Relaxed structures: MnAu12Cu3

One point defect at a time was put into MnAu12Cu3: Au-on-Cu antisite (site 2 of 2); Cu-on-Au antisite (site 1 of 5). The perfect cell has 32 atoms. Its lattice was held, and the atoms relaxed.

MnAu12Cu3 (P4/mmm), spin-polarized, relaxed in r2SCAN:
{"group": "P4/mmm", "cell": {"a": 4.048, "c": 15.988}, "sites": [["Au", "1c", 0.5, 0.5, 0], ["Au", "1d", 0.5, 0.5, 0.5], ["Au", "2h", 0.5, 0.5, 0.2524], ["Au", "4i", 0, 0.5, 0.1281], ["Au", "4i", 0, 0.5, 0.3763], ["Cu", "1b", 0, 0, 0.5], ["Cu", "2g", 0, 0, 0.254], ["Mn", "1a", 0, 0, 0]]}

MnAu12Cu3 (P4/mmm), spin-polarized, relaxed in PBEsol:
{"group": "P4/mmm", "cell": {"a": 4.0, "c": 15.898}, "sites": [["Au", "1c", 0.5, 0.5, 0], ["Au", "1d", 0.5, 0.5, 0.5], ["Au", "2h", 0.5, 0.5, 0.2518], ["Au", "4i", 0, 0.5, 0.1272], ["Au", "4i", 0, 0.5, 0.376], ["Cu", "1b", 0, 0, 0.5], ["Cu", "2g", 0, 0, 0.2532], ["Mn", "1a", 0, 0, 0]]}

A neutral Au-on-Cu antisite (site 2 of 2) in MnAu12Cu3 (P4/mmm), 32-atom cell, spin-polarized, relaxed in r2SCAN:
{"group": "I4mm", "cell": {"a": 5.725, "c": 31.976}, "sites": [["Au", "2a", 0, 0, 0.1265], ["Au", "4b", 0, 0.5, 0.1263], ["Au", "4b", 0, 0.5, 0.2513], ["Au", "4b", 0, 0.5, 0.3738], ["Au", "4b", 0, 0.5, 0.4988], ["Au", "8c", 0.2463, 0.2463, 0.69], ["Au", "8c", 0.2464, 0.2464, 0.5621], ["Au", "8c", 0.2498, 0.2498, 0.9354], ["Au", "8c", 0.2499, 0.2499, 0.3125], ["Cu", "2a", 0, 0, 0.2507], ["Cu", "2a", 0, 0, 0.3732], ["Cu", "2a", 0, 0, 0.6269], ["Cu", "2a", 0, 0, 0.7512], ["Cu", "2a", 0, 0, 0.873], ["Mn", "2a", 0, 0, 0.4988], ["Mn", "2a", 0, 0, 0.9993]]}

A neutral Au-on-Cu antisite (site 2 of 2) in MnAu12Cu3 (P4/mmm), 32-atom cell, spin-polarized, relaxed in PBEsol:
{"group": "I4mm", "cell": {"a": 5.656, "c": 31.796}, "sites": [["Au", "2a", 0, 0, 0.1261], ["Au", "4b", 0, 0.5, 0.1259], ["Au", "4b", 0, 0.5, 0.2512], ["Au", "4b", 0, 0.5, 0.3741], ["Au", "4b", 0, 0.5, 0.4988], ["Au", "8c", 0.2467, 0.2467, 0.6898], ["Au", "8c", 0.2469, 0.2469, 0.5618], ["Au", "8c", 0.2499, 0.2499, 0.9359], ["Au", "8c", 0.2499, 0.2499, 0.3126], ["Cu", "2a", 0, 0, 0.2507], ["Cu", "2a", 0, 0, 0.3735], ["Cu", "2a", 0, 0, 0.6266], ["Cu", "2a", 0, 0, 0.7512], ["Cu", "2a", 0, 0, 0.8734], ["Mn", "2a", 0, 0, 0.4989], ["Mn", "2a", 0, 0, 0.9992]]}

A neutral Cu-on-Au antisite (site 1 of 5) in MnAu12Cu3 (P4/mmm), 32-atom cell, spin-polarized, relaxed in r2SCAN:
{"group": "I4/mmm", "cell": {"a": 5.725, "c": 31.976}, "sites": [["Au", "2b", 0, 0, 0.5], ["Au", "4e", 0, 0, 0.1253], ["Au", "4e", 0, 0, 0.2499], ["Au", "4e", 0, 0, 0.3755], ["Au", "16m", 0.2465, 0.2465, 0.0618], ["Au", "16m", 0.2497, 0.2497, 0.3125], ["Cu", "2a", 0, 0, 0], ["Cu", "4d", 0, 0.5, 0.25], ["Cu", "8g", 0, 0.5, 0.1257], ["Mn", "4c", 0, 0.5, 0]]}

A neutral Cu-on-Au antisite (site 1 of 5) in MnAu12Cu3 (P4/mmm), 32-atom cell, spin-polarized, relaxed in PBEsol:
{"group": "I4/mmm", "cell": {"a": 5.656, "c": 31.796}, "sites": [["Au", "2b", 0, 0, 0.5], ["Au", "4e", 0, 0, 0.1249], ["Au", "4e", 0, 0, 0.2499], ["Au", "4e", 0, 0, 0.3757], ["Au", "16m", 0.2467, 0.2467, 0.0614], ["Au", "16m", 0.2497, 0.2497, 0.3127], ["Cu", "2a", 0, 0, 0], ["Cu", "4d", 0, 0.5, 0.25], ["Cu", "8g", 0, 0.5, 0.1253], ["Mn", "4c", 0, 0.5, 0]]}
